Relaxed structures: Sc5RhAu4

Films of Sc5RhAu4 with (110) faces were cut to different thicknesses. Each has the bulk's composition, and bare surfaces. The in-plane lattice was held at the bulk's, and all atoms relaxed.

The (110) surface of Sc5RhAu4 (P4/mmm), 4.7 Å film, relaxed in r2SCAN:
20
Lattice="16.9409 0 0 0 4.7138 0 0 0 15.3395" pbc="T T F"
Sc 0 2.357 6.436
Sc 3.416 2.357 6.472
Sc 6.93 2.357 6.527
Sc 10.011 2.357 6.527
Sc 13.525 2.357 6.472
Au 1.689 0 6.693
Au 5.112 0 6.698
Au 11.829 0 6.698
Au 15.252 0 6.693
Rh 8.47 0 6.751
Au 1.689 2.357 8.646
Au 5.112 2.357 8.642
Rh 8.47 2.357 8.588
Au 11.829 2.357 8.642
Au 15.252 2.357 8.646
Sc 6.93 0 8.813
Sc 10.011 0 8.813
Sc 0 0 8.903
Sc 3.416 0 8.868
Sc 13.525 0 8.868

The (110) surface of Sc5RhAu4 (P4/mmm), 4.7 Å film, relaxed in PBEsol:
20
Lattice="16.7708 0 0 0 4.6797 0 0 0 15.3395" pbc="T T F"
Sc 0 2.34 6.439
Sc 3.395 2.34 6.465
Sc 6.858 2.34 6.523
Sc 9.912 2.34 6.523
Sc 13.376 2.34 6.465
Au 1.68 0 6.713
Au 5.064 0 6.709
Au 11.706 0 6.709
Au 15.091 0 6.713
Rh 8.385 0 6.763
Au 1.68 2.34 8.626
Au 5.064 2.34 8.631
Rh 8.385 2.34 8.577
Au 11.706 2.34 8.631
Au 15.091 2.34 8.626
Sc 6.858 0 8.817
Sc 9.912 0 8.817
Sc 0 0 8.9
Sc 3.395 0 8.874
Sc 13.376 0 8.874

The (110) surface of Sc5RhAu4 (P4/mmm), 7.0 Å film, relaxed in r2SCAN:
30
Lattice="16.9409 0 0 0 4.7138 0 0 0 17.6789" pbc="T T F"
Sc 0 2.357 6.407
Sc 3.454 2.357 6.501
Sc 6.922 2.357 6.523
Sc 10.019 2.357 6.523
Sc 13.487 2.357 6.501
Au 5.171 0 6.637
Au 11.77 0 6.637
Au 1.734 0 6.657
Au 15.206 0 6.657
Rh 8.47 0 6.756
Sc 0 0 8.839
Sc 3.457 0 8.839
Sc 6.933 0 8.839
Sc 10.008 0 8.839
Sc 13.483 0 8.839
Au 1.57 2.357 8.839
Au 5.192 2.357 8.839
Rh 8.47 2.357 8.839
Au 11.749 2.357 8.839
Au 15.371 2.357 8.839
Rh 8.47 0 10.923
Au 1.734 0 11.022
Au 5.171 0 11.042
Au 11.77 0 11.042
Au 15.206 0 11.022
Sc 3.454 2.357 11.178
Sc 6.922 2.357 11.156
Sc 10.019 2.357 11.156
Sc 13.487 2.357 11.178
Sc 0 2.357 11.272

The (110) surface of Sc5RhAu4 (P4/mmm), 7.0 Å film, relaxed in PBEsol:
30
Lattice="16.7708 0 0 0 4.6797 0 0 0 17.6789" pbc="T T F"
Sc 0 2.34 6.419
Sc 3.415 2.34 6.495
Sc 6.853 2.34 6.538
Sc 9.918 2.34 6.538
Sc 13.356 2.34 6.495
Au 1.714 0 6.668
Au 5.117 0 6.655
Au 11.654 0 6.655
Au 15.057 0 6.668
Rh 8.385 0 6.765
Sc 0 0 8.839
Sc 3.416 0 8.839
Sc 6.859 0 8.839
Sc 9.912 0 8.839
Sc 13.355 0 8.839
Au 1.573 2.34 8.839
Au 5.126 2.34 8.839
Rh 8.385 2.34 8.839
Au 11.645 2.34 8.839
Au 15.197 2.34 8.839
Rh 8.385 0 10.914
Au 1.714 0 11.01
Au 5.117 0 11.024
Au 11.654 0 11.024
Au 15.057 0 11.01
Sc 6.853 2.34 11.141
Sc 9.918 2.34 11.141
Sc 3.415 2.34 11.184
Sc 13.356 2.34 11.184
Sc 0 2.34 11.26

The (110) surface of Sc5RhAu4 (P4/mmm), 9.4 Å film, relaxed in r2SCAN:
40
Lattice="16.9409 0 0 0 4.7138 0 0 0 20.0184" pbc="T T F"
Sc 0 2.357 6.287
Sc 3.428 2.357 6.382
Sc 13.513 2.357 6.382
Au 1.698 0 6.593
Au 15.243 0 6.593
Sc 6.927 2.357 6.554
Sc 10.013 2.357 6.554
Au 5.144 0 6.672
Au 11.797 0 6.672
Rh 8.47 0 6.845
Au 1.655 2.357 8.597
Au 15.286 2.357 8.597
Sc 3.366 0 8.842
Sc 13.575 0 8.842
Au 5.078 2.357 8.752
Rh 8.47 2.357 8.849
Au 11.863 2.357 8.752
Sc 0 0 8.851
Sc 6.89 0 8.883
Sc 10.051 0 8.883
Sc 6.89 2.357 11.136
Sc 10.051 2.357 11.136
Rh 8.47 0 11.169
Sc 0 2.357 11.167
Sc 3.366 2.357 11.177
Sc 13.575 2.357 11.177
Au 5.078 0 11.267
Au 11.863 0 11.267
Au 1.655 0 11.421
Au 15.286 0 11.421
Rh 8.47 2.357 13.174
Au 5.144 2.357 13.347
Au 11.797 2.357 13.347
Au 1.698 2.357 13.426
Au 15.243 2.357 13.426
Sc 6.927 0 13.464
Sc 10.013 0 13.464
Sc 3.428 0 13.636
Sc 13.513 0 13.636
Sc 0 0 13.731

The (110) surface of Sc5RhAu4 (P4/mmm), 9.4 Å film, relaxed in PBEsol:
40
Lattice="16.7708 0 0 0 4.6797 0 0 0 20.0184" pbc="T T F"
Sc 0 2.34 6.299
Sc 3.4 2.34 6.392
Sc 13.371 2.34 6.392
Au 1.681 0 6.626
Au 15.09 0 6.626
Sc 6.857 2.34 6.57
Sc 9.913 2.34 6.57
Au 5.092 0 6.703
Au 11.679 0 6.703
Rh 8.385 0 6.864
Au 1.64 2.34 8.597
Au 15.13 2.34 8.597
Au 5.027 2.34 8.749
Au 11.743 2.34 8.749
Rh 8.385 2.34 8.849
Sc 0 0 8.868
Sc 3.333 0 8.857
Sc 6.818 0 8.897
Sc 9.953 0 8.897
Sc 13.438 0 8.857
Sc 6.818 2.34 11.121
Sc 9.953 2.34 11.121
Rh 8.385 0 11.17
Sc 0 2.34 11.15
Sc 3.333 2.34 11.162
Sc 13.438 2.34 11.162
Au 5.027 0 11.27
Au 11.743 0 11.27
Au 1.64 0 11.422
Au 15.13 0 11.422
Rh 8.385 2.34 13.154
Au 5.092 2.34 13.316
Au 11.679 2.34 13.316
Sc 6.857 0 13.449
Sc 9.913 0 13.449
Au 1.681 2.34 13.393
Au 15.09 2.34 13.393
Sc 3.4 0 13.626
Sc 13.371 0 13.626
Sc 0 0 13.719
